Relaxed structures: SrAu10Zn2

One point defect at a time was put into SrAu10Zn2: Zn-on-Au antisite (site 2 of 6); Au vacancy (site 3 of 6); Zn interstitial. The perfect cell has 26 atoms. Its lattice was held, and the atoms relaxed.

SrAu10Zn2 (P-1), relaxed in PBEsol:
{"group": "P-1", "cell": {"a": 5.438, "b": 6.928, "c": 7.297, "alpha": 81.87, "beta": 68.14, "gamma": 67.55}, "sites": [["Au", "1c", 0, 0.5, 0], ["Au", "1e", 0.5, 0.5, 0], ["Au", "2i", 0.0108, 0.3364, 0.6481], ["Au", "2i", 0.2762, 0.2173, 0.235], ["Au", "2i", 0.3394, 0.6633, 0.6482], ["Au", "2i", 0.4903, 0.7829, 0.2351], ["Sr", "1a", 0, 0, 0], ["Zn", "1b", 0, 0, 0.5], ["Zn", "1f", 0.5, 0, 0.5]]}

A neutral Zn-on-Au antisite (site 2 of 6) in SrAu10Zn2 (P-1), 26-atom cell, relaxed in r2SCAN:
26
Lattice="-2.7836 6.4143 0.0078 -2.7559 0.0194 6.9105 8.2201 6.3605 -0.0004" pbc="T T T"
Sr 0 0 0
Au -1.392 3.207 0.004
Zn 4.11 3.18 0
Au 1.442 3.266 0.026
Sr 2.718 6.387 0.004
Au 5.387 4.986 1.525
Au 0.036 7.793 1.563
Au -0.051 4.959 1.713
Au 5.476 7.803 1.683
Au 0.05 2.104 2.431
Au 2.742 4.263 2.431
Au 2.7 8.542 2.375
Au 5.353 10.647 2.39
Zn -1.426 6.411 3.447
Zn -1.378 0.01 3.455
Zn 1.34 6.397 3.459
Zn 4.106 6.383 3.471
Au -2.672 2.147 4.528
Au -0.019 4.252 4.543
Au -0.062 8.532 4.487
Au 2.63 10.69 4.486
Au -2.796 4.991 5.235
Au 2.732 7.835 5.205
Au 2.645 5.002 5.355
Au -2.707 7.808 5.393
Au 1.239 9.528 6.892

A neutral Zn-on-Au antisite (site 2 of 6) in SrAu10Zn2 (P-1), 26-atom cell, relaxed in PBEsol:
26
Lattice="-2.7556 6.419 0.0025 -2.7178 0.0184 6.7718 8.1197 6.3573 0.0041" pbc="T T T"
Sr 0 0 0
Au -1.378 3.209 0.001
Zn 4.06 3.179 0.002
Au 1.422 3.259 0.012
Sr 2.682 6.388 0.003
Au 5.324 4.972 1.52
Au 0.027 7.806 1.527
Au -0.054 5.001 1.619
Au 5.408 7.774 1.619
Au 0.043 2.146 2.382
Au 2.687 4.236 2.395
Au 2.674 8.558 2.368
Au 5.29 10.617 2.364
Zn -1.359 0.009 3.386
Zn -1.407 6.419 3.369
Zn 1.323 6.397 3.389
Zn 4.053 6.376 3.41
Au -2.644 2.177 4.414
Au -0.028 4.237 4.41
Au -0.041 8.559 4.383
Au 2.604 10.649 4.396
Au -2.761 5.02 5.159
Au 2.701 7.794 5.16
Au 2.619 4.989 5.252
Au -2.677 7.823 5.258
Au 1.225 9.535 6.766

A neutral Au vacancy (site 3 of 6) in SrAu10Zn2 (P-1), 26-atom cell, relaxed in r2SCAN:
25
Lattice="-2.7836 6.4143 0.0078 -2.7559 0.0194 6.9105 8.2201 6.3605 -0.0004" pbc="T T T"
Au 4.114 3.218 0
Sr 2.753 6.429 0.014
Au -0.05 5.016 1.597
Au -0.031 7.817 1.635
Au 5.478 4.954 1.709
Au 5.454 7.799 1.708
Au 0.014 2.176 2.405
Au 2.679 4.232 2.355
Au -2.774 4.316 2.389
Au 2.709 8.48 2.603
Zn -1.387 0.074 3.486
Zn 1.382 6.351 3.454
Zn 4.059 6.372 3.505
Zn -1.388 6.453 3.454
Au -0.057 4.316 4.495
Au 0.298 8.496 4.473
Au 5.192 8.523 4.507
Au 2.697 10.625 4.546
Au 2.727 4.919 5.175
Au -2.727 7.859 5.242
Au -2.811 5.042 5.254
Au -1.422 3.2 6.842
Sr 5.42 6.403 6.904
Au 1.315 9.54 6.907
Au 4.021 9.517 6.868

A neutral Au vacancy (site 3 of 6) in SrAu10Zn2 (P-1), 26-atom cell, relaxed in PBEsol:
25
Lattice="-2.7556 6.419 0.0025 -2.7178 0.0184 6.7718 8.1197 6.3573 0.0041" pbc="T T T"
Sr 2.709 6.418 0.011
Au -0.056 5.023 1.548
Au 5.401 4.977 1.627
Au -0.034 7.807 1.59
Au 5.39 7.789 1.669
Au 0.01 2.194 2.356
Au 2.637 4.213 2.355
Au -2.758 4.275 2.355
Au 2.679 8.512 2.52
Zn -1.367 0.044 3.41
Zn -1.377 6.439 3.383
Zn 1.368 6.382 3.405
Zn 4.006 6.393 3.448
Au -0.042 4.281 4.379
Au 0.244 8.535 4.374
Au 5.202 8.543 4.412
Au 2.648 10.605 4.423
Au 2.697 4.96 5.132
Au -2.708 7.851 5.143
Au -2.771 5.05 5.176
Au -1.396 3.203 6.72
Au 3.976 9.507 6.72
Au 1.345 3.221 6.773
Sr 5.374 6.39 6.77
Au 1.304 9.533 6.764

A neutral Zn interstitial in SrAu10Zn2 (P-1), 26-atom cell, relaxed in r2SCAN:
27
Lattice="-2.7836 6.4143 0.0078 -2.7559 0.0194 6.9105 8.2201 6.3605 -0.0004" pbc="T T T"
Sr 8.029 6.487 0.144
Au 1.292 3.172 0.178
Au 0.061 5.519 0.892
Au 5.309 5.183 1.468
Au 5.577 7.914 1.635
Au 0.03 8.046 1.877
Zn -0.848 3.445 2.099
Au 2.685 4.478 2.314
Au 2.771 8.636 2.304
Au 4.941 10.579 2.537
Zn -1.175 5.898 3.089
Au 0.387 1.659 3.24
Zn 1.424 6.491 3.363
Zn 4.094 6.518 3.413
Zn 3.968 12.715 3.635
Au 0.355 4.267 4.345
Au 2.478 10.74 4.382
Au -2.562 2.106 4.529
Au 0.024 8.887 4.511
Au -2.363 4.926 5.074
Au 2.699 7.956 5.099
Au 2.756 5.256 5.446
Au -2.954 7.502 5.854
Au 4.047 9.788 6.538
Sr 0.119 6.596 6.74
Au 1.305 3.237 6.839
Au 1.334 9.695 6.908

A neutral Zn interstitial in SrAu10Zn2 (P-1), 26-atom cell, relaxed in PBEsol:
27
Lattice="-2.7556 6.419 0.0025 -2.7178 0.0184 6.7718 8.1197 6.3573 0.0041" pbc="T T T"
Sr 7.969 6.454 0.122
Au 1.247 3.136 0.185
Au 0.133 5.518 0.894
Au 5.239 5.199 1.43
Au 5.531 7.915 1.554
Au 0.034 8.036 1.828
Zn -0.888 3.507 2.069
Au 2.649 4.438 2.305
Au 2.735 8.628 2.276
Au 4.83 10.559 2.515
Zn -1.159 5.943 3.043
Au 0.339 1.671 3.097
Zn 1.405 6.484 3.311
Zn 4.059 6.544 3.347
Zn 3.911 12.703 3.588
Au 2.402 10.701 4.247
Au 0.343 4.236 4.266
Au -2.485 2.141 4.407
Au -0.012 8.861 4.429
Au -2.318 4.93 4.982
Au 2.679 7.941 5.049
Au 2.725 5.246 5.326
Au -2.866 7.511 5.714
Au 3.986 9.837 6.388
Sr 0.137 6.601 6.613
Au 1.279 3.254 6.725
Au 1.303 9.705 6.77
